Relaxed structures: Ga2TeS

In Ga2TeS, a fraction x of the Ga atoms was replaced by In. Every composition used one cell of 8 atoms with 4 of these sites, and the atoms and the lattice relaxed.

Ga2TeS (Cm), relaxed in r2SCAN+D3(BJ) (VASP):
{"group": "Cm", "cell": {"a": 6.669, "b": 3.855, "c": 8.346, "beta": 105.49}, "sites": [["Ga", "2a", 0.046, 0, 0.1379], ["Ga", "2a", 0.4458, 0.5, 0.8373], ["S", "2a", 0.2398, 0, 0.7197], ["Te", "2a", 0.2684, 0.5, 0.3051]]}

Ga2TeS (Cm), relaxed in rev-vdW-DF2 (VASP):
{"group": "Cm", "cell": {"a": 6.732, "b": 3.891, "c": 8.324, "beta": 105.63}, "sites": [["Ga", "2a", 0.0464, 0, 0.1398], ["Ga", "2a", 0.4453, 0.5, 0.8353], ["S", "2a", 0.2386, 0, 0.715], ["Te", "2a", 0.2697, 0.5, 0.31]]}

Ga2TeS (Cm), relaxed in vdW-DF2 (SIESTA):
{"group": "Cm", "cell": {"a": 7.13, "b": 4.119, "c": 8.639, "beta": 105.91}, "sites": [["Ga", "2a", 0.0467, 0, 0.1406], ["Ga", "2a", 0.4454, 0.5, 0.8353], ["S", "2a", 0.2403, 0, 0.72], ["Te", "2a", 0.2676, 0.5, 0.3041]]}

InGa3Te2S2 (Pm), relaxed in rev-vdW-DF2 (VASP):
{"group": "Pm", "cell": {"a": 6.844, "b": 3.942, "c": 8.457, "beta": 105.36}, "sites": [["Ga", "1a", 0.0592, 0, 0.1827], ["Ga", "1b", 0.4574, 0.5, 0.8552], ["Ga", "1b", 0.5547, 0.5, 0.1602], ["In", "1a", 0.9505, 0, 0.8661], ["S", "1a", 0.7551, 0, 0.2847], ["S", "1b", 0.267, 0.5, 0.2887], ["Te", "1a", 0.2404, 0, 0.6894], ["Te", "1b", 0.7157, 0.5, 0.6729]]}

InGaTeS (Pm), relaxed in r2SCAN+D3(BJ) (VASP):
{"group": "Pm", "cell": {"a": 6.896, "b": 3.964, "c": 8.608, "beta": 105.44}, "sites": [["Ga", "1a", 0.0552, 0, 0.1808], ["Ga", "1b", 0.4518, 0.5, 0.8425], ["In", "1a", 0.9524, 0, 0.8687], ["In", "1b", 0.557, 0.5, 0.1585], ["S", "1a", 0.778, 0, 0.2947], ["S", "1b", 0.25, 0.5, 0.286], ["Te", "1a", 0.2348, 0, 0.6894], ["Te", "1b", 0.7207, 0.5, 0.6795]]}

InGaTeS (Pm), relaxed in rev-vdW-DF2 (VASP):
{"group": "Pm", "cell": {"a": 6.953, "b": 3.997, "c": 8.585, "beta": 105.65}, "sites": [["Ga", "1a", 0.0566, 0, 0.1834], ["Ga", "1b", 0.4505, 0.5, 0.8399], ["In", "1a", 0.9518, 0, 0.8673], ["In", "1b", 0.5575, 0.5, 0.1598], ["S", "1a", 0.7797, 0, 0.2994], ["S", "1b", 0.2523, 0.5, 0.2913], ["Te", "1a", 0.2322, 0, 0.6841], ["Te", "1b", 0.7193, 0.5, 0.6748]]}

InGaTeS (Pm), relaxed in vdW-DF2 (SIESTA):
{"group": "Pm", "cell": {"a": 7.365, "b": 4.24, "c": 8.904, "beta": 105.98}, "sites": [["Ga", "1a", 0.0566, 0, 0.1808], ["Ga", "1b", 0.4494, 0.5, 0.8419], ["In", "1a", 0.9526, 0, 0.8632], ["In", "1b", 0.5572, 0.5, 0.1636], ["S", "1a", 0.778, 0, 0.2928], ["S", "1b", 0.2501, 0.5, 0.2867], ["Te", "1a", 0.2363, 0, 0.6887], ["Te", "1b", 0.7198, 0.5, 0.6822]]}

In3GaTe2S2 (Pm), relaxed in r2SCAN+D3(BJ) (VASP):
{"group": "Pm", "cell": {"a": 7.005, "b": 4.033, "c": 8.72, "beta": 105.21}, "sites": [["Ga", "1b", 0.5538, 0.5, 0.176], ["In", "1a", 0.0618, 0, 0.1771], ["In", "1a", 0.9497, 0, 0.8494], ["In", "1b", 0.4555, 0.5, 0.8641], ["S", "1a", 0.7424, 0, 0.2837], ["S", "1b", 0.2837, 0.5, 0.2967], ["Te", "1a", 0.232, 0, 0.6786], ["Te", "1b", 0.7211, 0.5, 0.6743]]}

In3GaTe2S2 (Pm), relaxed in rev-vdW-DF2 (VASP):
{"group": "Pm", "cell": {"a": 7.063, "b": 4.067, "c": 8.679, "beta": 105.3}, "sites": [["Ga", "1b", 0.5542, 0.5, 0.1787], ["In", "1a", 0.0614, 0, 0.1787], ["In", "1a", 0.9493, 0, 0.8466], ["In", "1b", 0.4556, 0.5, 0.8624], ["S", "1a", 0.7435, 0, 0.2893], ["S", "1b", 0.2841, 0.5, 0.3015], ["Te", "1a", 0.2319, 0, 0.6738], ["Te", "1b", 0.72, 0.5, 0.6689]]}

In2TeS (Cm), relaxed in r2SCAN+D3(BJ) (VASP):
{"group": "Cm", "cell": {"a": 7.116, "b": 4.11, "c": 8.832, "beta": 105.57}, "sites": [["In", "2a", 0.05, 0, 0.1503], ["In", "2a", 0.4412, 0.5, 0.8234], ["S", "2a", 0.2341, 0, 0.702], ["Te", "2a", 0.2746, 0.5, 0.3243]]}

In2TeS (Cm), relaxed in rev-vdW-DF2 (VASP):
{"group": "Cm", "cell": {"a": 7.169, "b": 4.141, "c": 8.796, "beta": 105.71}, "sites": [["In", "2a", 0.0507, 0, 0.1524], ["In", "2a", 0.4407, 0.5, 0.8215], ["S", "2a", 0.2326, 0, 0.6966], ["Te", "2a", 0.2761, 0.5, 0.3295]]}

In2TeS (Cm), relaxed in vdW-DF2 (SIESTA):
{"group": "Cm", "cell": {"a": 7.589, "b": 4.381, "c": 9.142, "beta": 106.04}, "sites": [["In", "2a", 0.0599, 0, 0.1792], ["In", "2a", 0.4488, 0.5, 0.8465], ["S", "2a", 0.2658, 0.5, 0.2974], ["Te", "2a", 0.2256, 0, 0.6768]]}
